Relaxed structures: Li2HfN2

Films of Li2HfN2 with (10-11) faces were cut to different thicknesses. Each has the bulk's composition, and bare surfaces. Indices refer to the conventional cell of the ordered crystal (P-3m1). The in-plane lattice was held at the bulk's, and all atoms relaxed.

The (10-11) surface of Li2HfN2 (P-3m1), 5.0 Å film, relaxed in PBE (Quantum ESPRESSO):
10
Lattice="3.2557 0 0 -1.6279 6.1488 0 0 0 17.7478" pbc="T T F"
Li 1.628 4.706 6.662
Li 0 1.285 6.901
N 0 5.361 7.474
N 1.628 2.524 7.678
Hf 0 3.504 8.535
Hf 1.628 0.387 9.213
N 0 1.367 10.07
N 0 4.679 10.274
Li 1.628 2.606 10.847
Li 1.628 5.333 11.086

The (10-11) surface of Li2HfN2 (P-3m1), 7.5 Å film, relaxed in PBE (Quantum ESPRESSO):
15
Lattice="3.2557 0 0 -1.6279 6.1488 0 0 0 20.259" pbc="T T F"
Li 1.628 5.687 5.718
N 0 5.77 6.56
Li 0 3.951 7.421
Hf 1.628 0.902 8.037
N 1.628 3.003 8.625
N 0 0.595 9.296
Li 1.628 4.843 9.457
Hf 0 2.594 10.129
Li 1.628 0.345 10.802
N 0 4.593 10.963
N 1.628 2.184 11.634
Hf 1.628 4.286 12.222
Li 0 1.237 12.838
N 1.628 5.567 13.699
Li 0 5.65 14.541

The (10-11) surface of Li2HfN2 (P-3m1), 10.0 Å film, relaxed in PBE (Quantum ESPRESSO):
20
Lattice="3.2557 0 0 -1.6279 6.1488 0 0 0 22.7701" pbc="T T F"
Li 1.628 5.768 5.592
N 0 5.878 6.43
Li 0 4.104 7.464
Hf 1.628 0.978 7.92
N 1.628 3.066 8.683
N 0 0.564 9.17
Li 1.628 4.827 9.731
Hf 0 2.619 10.147
Li 1.628 0.241 10.394
N 0 4.509 11.194
N 1.628 1.976 11.576
Li 1.628 0.095 12.376
Hf 1.628 3.866 12.623
Li 0 1.658 13.039
N 1.628 5.921 13.6
N 0 3.419 14.087
Hf 0 5.507 14.851
Li 1.628 2.381 15.306
N 1.628 0.607 16.34
Li 0 0.717 17.178
